Relaxed structures: AuSn

In AuSn, every Sn atom was replaced by Sb, Pb or Bi. Each began in the structure of AuSn, and the atoms and the lattice relaxed within its symmetry.

AuSn (P21/m), relaxed in PBEsol (VASP):
{"group": "P2_1/m", "cell": {"a": 4.357, "b": 3.643, "c": 5.567, "beta": 103.62}, "sites": [["Au", "2e", 0.1676, 0.25, 0.1928], ["Sn", "2e", 0.3129, 0.25, 0.7093]]}

AuSn (P21/m), relaxed in r2SCAN (GPAW):
{"group": "P2_1/m", "cell": {"a": 4.319, "b": 3.778, "c": 5.58, "beta": 101.79}, "sites": [["Au", "2e", 0.1782, 0.25, 0.2055], ["Sn", "2e", 0.3066, 0.25, 0.7165]]}

AuSn (P21/m), relaxed in rMS-RPBEl (VASP):
{"group": "P2_1/m", "cell": {"a": 4.362, "b": 3.681, "c": 5.567, "beta": 103.42}, "sites": [["Au", "2e", 0.1738, 0.25, 0.1953], ["Sn", "2e", 0.3072, 0.25, 0.7115]]}

AuSn (P21/m), relaxed in WC (SIESTA) (doubtful: it relaxed to a cell whose proportions differ from the given one's by over 8%):
{"group": "P2_1/m", "cell": {"a": 4.56, "b": 3.472, "c": 5.672, "beta": 104.4}, "sites": [["Au", "2e", 0.1704, 0.25, 0.19], ["Sn", "2e", 0.3083, 0.25, 0.7063]]}

AuSb (P21/m), relaxed in PBEsol (VASP):
{"group": "P2_1/m", "cell": {"a": 4.162, "b": 3.899, "c": 5.628, "beta": 106.72}, "sites": [["Au", "2e", 0.1673, 0.25, 0.1954], ["Sb", "2e", 0.3094, 0.25, 0.7154]]}

AuSb (P21/m), relaxed in rMS-RPBEl (VASP):
{"group": "P2_1/m", "cell": {"a": 4.192, "b": 3.894, "c": 5.639, "beta": 106.06}, "sites": [["Au", "2e", 0.1729, 0.25, 0.1994], ["Sb", "2e", 0.3055, 0.25, 0.7178]]}

AuSb (P21/m), relaxed in WC (SIESTA) (doubtful: it relaxed to a cell whose proportions differ from the given one's by over 8%):
{"group": "P2_1/m", "cell": {"a": 4.552, "b": 3.552, "c": 5.705, "beta": 105.38}, "sites": [["Au", "2e", 0.1723, 0.25, 0.1939], ["Sb", "2e", 0.3067, 0.25, 0.7121]]}

AuPb (P21/m), relaxed in r2SCAN (GPAW):
{"group": "P2_1/m", "cell": {"a": 4.016, "b": 4.295, "c": 5.943, "beta": 108.72}, "sites": [["Au", "2e", 0.0996, 0.75, 0.1791], ["Pb", "2e", 0.3503, 0.75, 0.7098]]}

AuPb (P21/m), relaxed in rMS-RPBEl (VASP):
{"group": "P2_1/m", "cell": {"a": 3.999, "b": 4.292, "c": 5.91, "beta": 109.16}, "sites": [["Au", "2e", 0.0958, 0.75, 0.1718], ["Pb", "2e", 0.3504, 0.75, 0.7087]]}

AuBi (P21/m), relaxed in PBEsol (VASP):
{"group": "P2_1/m", "cell": {"a": 4.124, "b": 4.209, "c": 5.79, "beta": 110.01}, "sites": [["Au", "2e", 0.0955, 0.25, 0.1782], ["Bi", "2e", 0.3522, 0.25, 0.7134]]}

AuBi (P21/m), relaxed in r2SCAN (GPAW):
{"group": "P2_1/m", "cell": {"a": 4.251, "b": 4.146, "c": 5.841, "beta": 108.05}, "sites": [["Au", "2e", 0.1359, 0.25, 0.1856], ["Bi", "2e", 0.3278, 0.25, 0.7127]]}

AuBi (P21/m), relaxed in rMS-RPBEl (VASP):
{"group": "P2_1/m", "cell": {"a": 4.151, "b": 4.225, "c": 5.811, "beta": 109.9}, "sites": [["Au", "2e", 0.0979, 0.25, 0.1787], ["Bi", "2e", 0.351, 0.25, 0.7132]]}

AuPb (P21/m), held on the lattice of AuSn, relaxed in PBEsol (VASP):
{"group": "P2_1/m", "cell": {"a": 4.358, "b": 3.643, "c": 5.565, "beta": 103.62}, "sites": [["Au", "2e", 0.1435, 0.25, 0.1811], ["Pb", "2e", 0.3287, 0.25, 0.7039]]}

AuPb (P21/m), held on the lattice of AuSn, relaxed in r2SCAN (GPAW):
{"group": "P2_1/m", "cell": {"a": 4.319, "b": 3.778, "c": 5.579, "beta": 101.81}, "sites": [["Au", "2e", 0.1433, 0.25, 0.1849], ["Pb", "2e", 0.3311, 0.25, 0.7056]]}

AuPb (P21/m), held on the lattice of AuSn, relaxed in rMS-RPBEl (VASP):
{"group": "P2_1/m", "cell": {"a": 4.359, "b": 3.684, "c": 5.567, "beta": 103.47}, "sites": [["Au", "2e", 0.143, 0.25, 0.1804], ["Pb", "2e", 0.3296, 0.25, 0.704]]}

AuPb (P21/m), held on the lattice of AuSn, relaxed in WC (SIESTA) (doubtful: it relaxed to a cell whose proportions differ from the given one's by over 8%):
{"group": "P2_1/m", "cell": {"a": 4.56, "b": 3.473, "c": 5.672, "beta": 104.4}, "sites": [["Au", "2e", 0.1536, 0.25, 0.1807], ["Pb", "2e", 0.3198, 0.25, 0.7019]]}
